Mo4As5P (Cm)

Mo4As5P was built from Mo2P3 (P-6m2) by replacing 83.3% of the P by As in an ordered pattern.

Method
r2SCAN: meta-GGA DFT (our DFT code), gave the structure
HSE06: hybrid DFT (our DFT code), at the r2SCAN geometry
PBEsol: plane-wave DFT (VASP), relaxed for itself
PET-MAD-S 1.6: machine-learned potential, relaxed for itself

Computing times, on virtual CPUs of a shared AMD EPYC server
Method | k-points | One run
r2SCAN (our DFT code) | 10×10×10 | 4.5 min on 4 CPUs
r2SCAN (VASP) | 10×10×10 | not given
PBEsol (VASP) | 10×10×10 | not given
HSE06 (our DFT code) | 10×10×10 | 4.8 min on 16 CPUs
PET-MAD-S 1.6 | n/a | under 1 s on 1 CPU
One run is the wall time to compute the 10-atom cell from scratch, at fixed geometry with those k-points, plus any analysis of its bands, orbitals and charges, which differs between methods.

The formation energy's elemental references include orthorhombic P. HSE06 tends to make a metal's bands too wide and its moments too large, so a GGA is often nearer to measurement. The density of states is a broadened average over interpolated bands, and can be 20% or more from the value at the Fermi level itself.

Structure
The crystal is monoclinic (Cm). Its primitive cell in POSCAR format:
Mo4As5P
1.0
-3.4126 0 0
0 5.9115 -0.0007
1.7063 -2.9548 -8.6455
As P Mo
5 1 4
Direct
0.9991 0.3322 0.9982
0.502 0.8357 0.004
0.8198 0.1533 0.6396
0.3145 0.6478 0.6291
0.682 0.0152 0.3639
0.1786 0.5117 0.3572
0.906 0.9013 0.8121
0.4067 0.4116 0.8134
0.596 0.5889 0.1921
0.0952 0.1023 0.1904

Properties
Formation energy (eV/atom): r2SCAN gives −0.291, PBEsol gives −0.281, PET-MAD-S 1.6 gives −0.294
Volume per atom (Å³): r2SCAN gives 17.44, PBEsol gives 17.07, PET-MAD-S 1.6 gives 17.39
Bulk modulus (GPa): PET-MAD-S 1.6 gives 122
Density of states within 0.4 eV of E_F (states/eV per atom): r2SCAN gives 0.26, HSE06 gives 0.21, PBEsol gives 0.28

It has no band gap in r2SCAN, and the states at the Fermi level are mainly Mo d. It has none in HSE06 either.

Stability
At 0 K, PET-MAD-S 1.6 finds no imaginary vibration in a supercell of 80 atoms. Its r2SCAN energy of mixing from Mo2P3 and Mo2As3 in the P-6m2 structure is +20 meV/atom.